Crystal record: CaLaAgSSe2 (Cmcm)

This crystal was modelled from CaLaCuSSe2 (Cmcm) by replacing Cu by Ag.

How was it computed?
The geometry is from PBEsol (VASP, 520 eV cutoff) under symmetry constraints. Single-point runs followed with the hybrid HSE06 (VASP). Values from the machine-learned potential PET-MAD-S 1.6 follow a separate relaxation.

Computing times, on virtual CPUs of a shared Intel Xeon server
Method | k-points | One run
PBEsol (VASP) | 6×6×2 | 2.9 min on 6 CPUs
r2SCAN (VASP) | 6×6×2 | 5.6 min on 16 CPUs
LC-ωPBE (VASP) | 4×4×1 | 12 min on 16 CPUs
HSE06 (VASP) | 4×4×1 | 6.5 min on 16 CPUs
PET-MAD-S 1.6 | n/a | under 1 s on 1 CPU
One run is the wall time to compute the 12-atom cell from scratch, at fixed geometry with those k-points, plus any analysis of its bands, orbitals and charges, which differs between methods.

The formation energy's elemental references include the S8 molecule.

Where are the atoms?
data_CaLaAgSSe2
_symmetry_space_group_name_H-M 'Cmcm'
_symmetry_Int_Tables_number 63
_cell_length_a 4.112
_cell_length_b 13.135
_cell_length_c 10.718
_cell_angle_alpha 90
_cell_angle_beta 90
_cell_angle_gamma 90
loop_
_atom_site_label
_atom_site_fract_x
_atom_site_fract_y
_atom_site_fract_z
S1 0 0.093 0.25
Ca1 0 0.7455 0.25
Ag1 0 0.4803 0.25
Se1 0 0.3468 0.0718
La1 0 0 0

Ca has 2 S at 2.87 and 4 Se at 3.11 Å.

What is known of its stability?
At 0 K, PET-MAD-S 1.6 finds it unstable, with imaginary vibration in a supercell of 48 atoms (down to 30i cm⁻¹).

What does the calculation predict?
Property | PBEsol | HSE06 | PET-MAD-S 1.6
Band gap (eV) | 1.42 | 2.14 | n/a
Formation energy (eV/atom) | −1.543 | n/a | −1.762
Volume per atom (Å³) | 24.12 | n/a | 25.29
Bulk modulus (GPa) | 53 | n/a | 50
Shear modulus (GPa) | 21 | n/a | 14
Debye temperature from elasticity (K) | 227 | n/a | 190

In PBEsol the gap is indirect. LC-ωPBE typically makes a semiconductor's gap 4.5 eV too wide. The hybrid LC-ωPBE in the program VASP disagrees on the band gap, giving 7.58 eV.